Crystal record: NiFePdCo (P31m)

NiFePdCo was derived from MnFe2Co (P-6m2; itself made from MnFe3 by substitution) by replacing Mn by Ni, then replacing 50% of the Fe by Pd in an ordered pattern.

VASP relaxed the cell in PBE, with PBE PAW potentials (Fe, Co, Ni, Pd), a 450 eV cutoff, Gaussian smearing of 0.1 eV. That geometry also served for r2SCAN (VASP). A copy was also relaxed with the machine-learned potential PET-OMat-S.

Computing times, on virtual CPUs of a shared server
Method | k-points | One run
PBE (VASP) | 8×8×4 | 2.4 min on 8 CPUs
r2SCAN (VASP) | 8×8×4 | 10 min on 16 CPUs
PET-OMat-S | n/a | under 1 s on 1 CPU
One run is the wall time to compute the 12-atom cell from scratch, at fixed geometry with those k-points, plus any analysis of its bands, orbitals and charges, which differs between methods.

The spins were started parallel, and another order may lie lower.

data_NiFePdCo
_symmetry_space_group_name_H-M 'P31m'
_symmetry_Int_Tables_number 157
_cell_length_a 4.528
_cell_length_b 4.528
_cell_length_c 8.394
_cell_angle_alpha 90
_cell_angle_beta 90
_cell_angle_gamma 120
loop_
_atom_site_label
_atom_site_fract_x
_atom_site_fract_y
_atom_site_fract_z
Ni1 0 0.3402 0.9941
Pd1 0.3333 0.6667 0.2518
Fe1 0 0 0.2509
Fe2 0.3333 0.6667 0.7482
Pd2 0 0 0.7507
Co1 0 0.3346 0.5054

Property | Method and value
Formation energy (eV/atom) | PBE gives 0.040, PET-OMat-S gives 0.030
Spin moment per atom (μB) | PBE gives 1.37, r2SCAN gives 1.50
Volume per atom (Å³) | PBE gives 12.42, PET-OMat-S gives 12.20
Bulk modulus (GPa) | PET-OMat-S gives 82

It has no band gap in PBE, and the states at the Fermi level are mainly Ni d, Co d and Fe d. The force field EAM disagrees on the bulk modulus, giving 152 GPa. Local-orbital PBE in the program CP2K has no result, as it didn't converge within the allowed steps.

A sample of this composition has been made, with a cell that fits Fm-3m (Kitagawa, 2022).

At 0 K, PET-OMat-S finds no imaginary vibration in a supercell of 48 atoms. In PBE it is unstable against its elements.